Computed properties of Nb2Ni (P4/nmm)

Nb2Ni was modelled from Nb2Pd (P4/nmm) by replacing Pd by Ni.

Method
The geometry is from r2SCAN (our DFT code, 500 eV cutoff) under symmetry constraints. Single-point runs followed with the hybrid HSE06 (our DFT code) and RPA@r2SCAN (VASP). Values from PBEsol (our DFT code) follow a separate relaxation.

Computing times, on virtual CPUs of a shared AMD EPYC server
Method | k-points | One run
r2SCAN (our DFT code) | 10×10×4 | 36 s on 1 CPU
r2SCAN (VASP) | 10×10×4 | not given
PBEsol (our DFT code) | 10×10×4 | 21 s on 1 CPU
r2SCAN+rVV10 (our DFT code) | 10×10×4 | 26 s on 1 CPU
HSE06 (our DFT code) | 8×8×3 | 53 s on 2 CPUs
RPA@r2SCAN (VASP) | n/a | not given
One run is the wall time to compute the 6-atom cell from scratch, at fixed geometry with those k-points, plus any analysis of its bands, orbitals and charges, which differs between methods. The RPA's time for a cell covers about twenty starts of its program, on the primitive cell and several k-meshes, which count as one run.

The properties listed below are for a state with no moment on Ni. The RPA's numerical error is about 5 meV per atom in a crystal with a clear gap and 15 in one without, or at times three times that, so it doesn't resolve smaller differences. Its formation energies count from magnetic elements whose own energies can be 0.1 to 0.2 eV per atom off. HSE06 tends to make a metal's bands too wide and its moments too large, so a GGA is often nearer to measurement. The density of states is a broadened average over interpolated bands, and can be 20% or more from the value at the Fermi level itself.

Structure
The crystal is tetragonal (P4/nmm). Its primitive cell in extended XYZ format, in Å:
6
Lattice="3.2221 0 0 0 3.2221 0 0 0 8.9862" pbc="T T T"
Nb 1.611 0 0.804
Nb 0 1.611 8.183
Nb 1.611 0 6.439
Nb 0 1.611 2.547
Ni 1.611 0 3.833
Ni 0 1.611 5.154

Stability
At 0 K, PBEsol finds no imaginary vibration at the zone centre.

Properties
Formation energy (eV/atom): r2SCAN gives −0.088, PBEsol gives −0.108, RPA@r2SCAN gives −0.087
Volume per atom (Å³): r2SCAN gives 15.55, PBEsol gives 15.21
Bulk modulus (GPa): PBEsol gives 197
Density of states at E_F (states/eV per atom): r2SCAN gives 0.93, HSE06 gives 0.72, PBEsol gives 0.97
Highest phonon at Γ (cm⁻¹): PBEsol gives 250

It has no band gap in r2SCAN. It has none in HSE06 either.